Relaxed structures: Bi5SbTe6

In Bi5SbTe6, every Te atom was replaced by S or Se. Each began in the structure of Bi5SbTe6, and the atoms and the lattice relaxed within its symmetry.

Bi5SbSe6 (P3m1), held on the lattice of Bi5SbTe6, relaxed in PBE+D3(BJ) (VASP):
{"group": "P3m1", "cell": {"a": 4.406, "c": 23.704}, "sites": [["Bi", "1a", 0, 0, 0.8513], ["Bi", "1b", "1/3", "2/3", 0.2998], ["Bi", "1b", "1/3", "2/3", 0.5348], ["Bi", "1c", "2/3", "1/3", 0.4627], ["Bi", "1c", "2/3", "1/3", 0.6978], ["Sb", "1a", 0, 0, 0.1511], ["Se", "1a", 0, 0, 0.3629], ["Se", "1a", 0, 0, 0.6354], ["Se", "1b", "1/3", "2/3", 0.0944], ["Se", "1b", "1/3", "2/3", 0.7727], ["Se", "1c", "2/3", "1/3", 0.2257], ["Se", "1c", "2/3", "1/3", 0.9114]]}
